Computed properties of MoReS2Se2 (P21/m)

The starting structure is that of MoS2 (P6_3/mmc), with 1/2 of the S replaced by Se and 1/2 of the Mo replaced by Re in one ordered arrangement.

Method
VASP relaxed the cell in PBE+D3(BJ), with PBE PAW potentials (S, Se, Mo_sv, Re), a 450 eV cutoff, Gaussian smearing of 0.1 eV.

Computing times, on virtual CPUs of a shared server
Method | k-points | One run
PBE+D3(BJ) (VASP) | 6×10×3 | 3.4 min on 8 CPUs
One run is the wall time to compute the 12-atom cell from scratch, at fixed geometry with those k-points, plus any analysis of its bands, orbitals and charges, which differs between methods.

The density of states is a broadened average over interpolated bands, and can be 20% or more from the value at the Fermi level itself. The formation energy's elemental references include the S8 molecule.

Structure
The crystal is monoclinic, P21/m (No. 11), with a = 5.536 Å, b = 3.171 Å, c = 12.542 Å, β = 90.5°. Its sites are S 2e (0.098, 1/4, 0.8652), 2e (0.407, 1/4, 0.3799); Se 2e (0.096, 1/4, 0.6142), 2e (0.401, 1/4, 0.1077); Mo 2e (0.449, 1/4, 0.7482); Re 2e (0.091, 1/4, 0.2517).

Properties
Formation energy (eV/atom): PBE+D3(BJ) gives −0.558
Volume per atom (Å³): PBE+D3(BJ) gives 18.35
Density of states within 0.4 eV of E_F (states/eV per atom): PBE+D3(BJ) gives 0.40

It has no band gap in PBE+D3(BJ), and the states at the Fermi level are mainly Re d and Mo d.